Relaxed structures: Ru4GeSi3

In Ru4GeSi3, every Ge atom was replaced by C, Sn or Pb. Each began in the structure of Ru4GeSi3, and the atoms and the lattice relaxed within its symmetry.

Ru4GeSi3 (R3), relaxed in rSCAN (VASP):
{"group": "R3", "cell": {"a": 6.692, "c": 8.299}, "sites": [["Ge", "3a", 0, 0, 0.6615], ["Ru", "3a", 0, 0, 0.3696], ["Ru", "9b", 0.0833, 0.6684, 0.5442], ["Si", "9b", 0.0518, 0.273, 0.1121]]}

Ru4GeSi3 (R3), relaxed in BLYP (SIESTA):
{"group": "R3", "cell": {"a": 6.887, "c": 8.571}, "sites": [["Ge", "3a", 0, 0, 0.6646], ["Ru", "3a", 0, 0, 0.3768], ["Ru", "9b", 0.0094, 0.7532, 0.8754], ["Si", "9b", 0.057, 0.276, 0.1108]]}

Ru4CSi3 (R3), relaxed in PBE (ABINIT):
{"group": "R3", "cell": {"a": 6.787, "c": 7.665}, "sites": [["C", "3a", 0, 0, 0.6833], ["Ru", "3a", 0, 0, 0.3881], ["Ru", "9b", 0.0051, 0.7688, 0.8589], ["Si", "9b", 0.0574, 0.4492, 0.784]]}

Ru4CSi3 (R3), relaxed in rSCAN (VASP):
{"group": "R3", "cell": {"a": 6.745, "c": 7.651}, "sites": [["C", "3a", 0, 0, 0.6831], ["Ru", "3a", 0, 0, 0.387], ["Ru", "9b", 0.0052, 0.7681, 0.8598], ["Si", "9b", 0.0573, 0.449, 0.7835]]}

Ru4SnSi3 (R3), relaxed in PBE (ABINIT):
{"group": "R3", "cell": {"a": 6.786, "c": 8.69}, "sites": [["Ru", "3a", 0, 0, 0.3625], ["Ru", "9b", 0.0038, 0.7491, 0.8819], ["Si", "9b", 0.0541, 0.2706, 0.1116], ["Sn", "3a", 0, 0, 0.657]]}

Ru4SnSi3 (R3), relaxed in rSCAN (VASP):
{"group": "R3", "cell": {"a": 6.749, "c": 8.625}, "sites": [["Ru", "3a", 0, 0, 0.3634], ["Ru", "9b", 0.0037, 0.7488, 0.8815], ["Si", "9b", 0.0542, 0.271, 0.1115], ["Sn", "3a", 0, 0, 0.6576]]}

Ru4PbSi3 (R3), relaxed in PBE (ABINIT):
{"group": "R3", "cell": {"a": 6.826, "c": 8.876}, "sites": [["Pb", "3a", 0, 0, 0.6558], ["Ru", "3a", 0, 0, 0.362], ["Ru", "9b", 0.0117, 0.7537, 0.8827], ["Si", "9b", 0.0569, 0.2673, 0.1114]]}

Ru4PbSi3 (R3), relaxed in rSCAN (VASP):
{"group": "R3", "cell": {"a": 6.79, "c": 8.779}, "sites": [["Pb", "3a", 0, 0, 0.6569], ["Ru", "3a", 0, 0, 0.3633], ["Ru", "9b", 0.0104, 0.7525, 0.882], ["Si", "9b", 0.0568, 0.2676, 0.1112]]}

Ru4PbSi3 (R3), relaxed in BLYP (SIESTA):
{"group": "R3", "cell": {"a": 6.987, "c": 9.271}, "sites": [["Pb", "3a", 0, 0, 0.6586], ["Ru", "3a", 0, 0, 0.3731], ["Ru", "9b", 0.0317, 0.7625, 0.8803], ["Si", "9b", 0.0613, 0.46, 0.7758]]}

Ru4SnSi3 (R3), held on the lattice of Ru4GeSi3, relaxed in PBE (ABINIT):
{"group": "R3", "cell": {"a": 6.726, "c": 8.351}, "sites": [["Ru", "3a", 0, 0, 0.3543], ["Ru", "9b", 0.083, 0.6701, 0.5503], ["Si", "9b", 0.0505, 0.2698, 0.1132], ["Sn", "3a", 0, 0, 0.6552]]}

Ru4SnSi3 (R3), held on the lattice of Ru4GeSi3, relaxed in rSCAN (VASP):
{"group": "R3", "cell": {"a": 6.692, "c": 8.298}, "sites": [["Ru", "3a", 0, 0, 0.3555], ["Ru", "9b", 0.0827, 0.6699, 0.5498], ["Si", "9b", 0.0507, 0.2701, 0.1131], ["Sn", "3a", 0, 0, 0.6559]]}
